Relaxed structures: GeSi2

One point defect at a time was put into GeSi2: Si vacancy (next to 2 Ge and 2 Si); Si-on-Ge antisite; Cu interstitial. The perfect cell has 36 atoms. Its lattice was held, and the atoms relaxed.

GeSi2 (C2/m), relaxed in PBE (VASP):
{"group": "C2/m", "cell": {"a": 13.015, "b": 3.932, "c": 5.548, "beta": 115.2}, "sites": [["Ge", "4i", 0.0861, 0, 0.9568], ["Si", "4i", 0.0838, 0.5, 0.701], ["Si", "4i", 0.2477, 0.5, 0.6186]]}

A neutral Si vacancy (next to 2 Ge and 2 Si) in GeSi2 (C2/m), 36-atom cell, spin-polarized, relaxed in PBE (VASP):
35
Lattice="-4.1429 -5.8983 -5.0212 -4.1429 5.8983 -5.0212 4.7288 0 -10.0375" pbc="T T T"
Si -1.772 -1.962 -16.997
Si -1.772 1.962 -16.997
Ge -4.703 0 -15.275
Ge -0.627 -1.968 -14.853
Ge -0.627 1.968 -14.853
Si -1.204 -3.931 -13.559
Si -1.214 0 -13.563
Si -1.204 3.931 -13.559
Si -3.544 0 -13.134
Si 2.345 0 -11.959
Si -4.143 -1.947 -11.906
Si -4.143 1.947 -11.906
Si 0.019 -3.939 -11.539
Si 0.018 0 -11.529
Si 0.019 3.939 -11.539
Ge -0.584 -1.958 -10.23
Ge -7.026 0 -10.234
Ge -0.584 1.958 -10.23
Ge 3.516 0 -9.82
Ge -3.041 -1.789 -9.699
Ge -3.041 1.789 -9.699
Si -3.577 -3.894 -8.548
Si -3.577 3.894 -8.548
Si 0.613 -1.975 -8.108
Si -5.802 0 -8.137
Si 0.613 1.975 -8.108
Si -0.06 0 -6.964
Si -2.425 0 -6.683
Si -2.342 -3.941 -6.528
Si -2.342 3.941 -6.528
Ge -2.919 -1.943 -5.294
Ge -2.919 1.943 -5.294
Ge 1.123 0 -4.827
Si -1.763 -1.952 -3.126
Si -1.763 1.952 -3.126

A neutral Si-on-Ge antisite in GeSi2 (C2/m), 36-atom cell, relaxed in PBE (VASP):
36
Lattice="-4.1429 -5.8983 -5.0212 -4.1429 5.8983 -5.0212 4.7288 0 -10.0375" pbc="T T T"
Si -1.798 -1.964 -16.966
Si -1.798 1.964 -16.966
Si -4.7 0 -15.278
Ge -0.634 -1.97 -14.835
Ge -0.634 1.97 -14.835
Si -1.221 0 -13.563
Si -1.21 -3.938 -13.549
Si -1.21 3.938 -13.549
Si -3.561 0 -13.184
Si -4.162 -1.962 -11.966
Si 2.343 0 -11.955
Si -4.162 1.962 -11.966
Si 0.011 -3.964 -11.518
Si 0.012 0 -11.544
Si 0.011 3.964 -11.518
Ge -0.556 -1.972 -10.257
Ge -7.063 0 -10.258
Ge -0.556 1.972 -10.257
Ge -3.003 -1.962 -9.83
Ge 3.503 0 -9.822
Ge -3.003 1.962 -9.83
Si -3.572 -3.933 -8.546
Si -3.572 0 -8.538
Si -3.572 3.933 -8.546
Si 0.602 -1.965 -8.125
Si -5.902 0 -8.122
Si 0.602 1.965 -8.125
Si -0.008 0 -6.929
Si -2.346 -3.931 -6.524
Si -2.339 0 -6.517
Si -2.346 3.931 -6.524
Ge -2.919 -1.967 -5.237
Ge -2.919 1.967 -5.237
Ge 1.181 0 -4.809
Si -1.762 -1.967 -3.105
Si -1.762 1.967 -3.105

A neutral Cu interstitial in GeSi2 (C2/m), 36-atom cell, relaxed in PBE (VASP):
37
Lattice="-4.1429 -5.8983 -5.0212 -4.1429 5.8983 -5.0212 4.7288 0 -10.0375" pbc="T T T"
Si -1.782 -1.907 -17.028
Si -1.782 2.014 -17.028
Ge -4.64 0.053 -15.252
Ge -0.613 -1.876 -14.907
Ge -0.613 1.983 -14.907
Si -1.179 -3.843 -13.621
Si -1.186 0.053 -13.58
Si -1.179 3.949 -13.621
Si -3.499 0.053 -13.114
Si -4.141 -1.923 -11.971
Si 2.359 0.053 -12.003
Si -4.141 2.029 -11.971
Si 0.04 -3.873 -11.576
Si 0.041 0.053 -11.571
Si 0.04 3.98 -11.576
Ge -0.537 -1.909 -10.289
Ge -7.019 0.053 -10.302
Ge -0.537 2.016 -10.289
Ge 3.545 0.053 -9.887
Ge -2.981 -1.913 -9.85
Ge -2.981 2.02 -9.85
Si -3.562 -3.866 -8.559
Si -3.569 0.053 -8.58
Si -3.562 3.973 -8.559
Si 0.617 -1.913 -8.155
Si -5.89 0.053 -8.171
Si 0.617 2.019 -8.155
Cu 2.298 0.053 -7.386
Si -0.072 0.053 -6.951
Si -2.323 -3.876 -6.555
Si -2.323 3.982 -6.555
Si -2.389 0.053 -6.538
Ge -2.9 -1.919 -5.265
Ge -2.9 2.025 -5.265
Ge 1.141 0.053 -4.806
Si -1.747 -1.914 -3.139
Si -1.747 2.02 -3.139
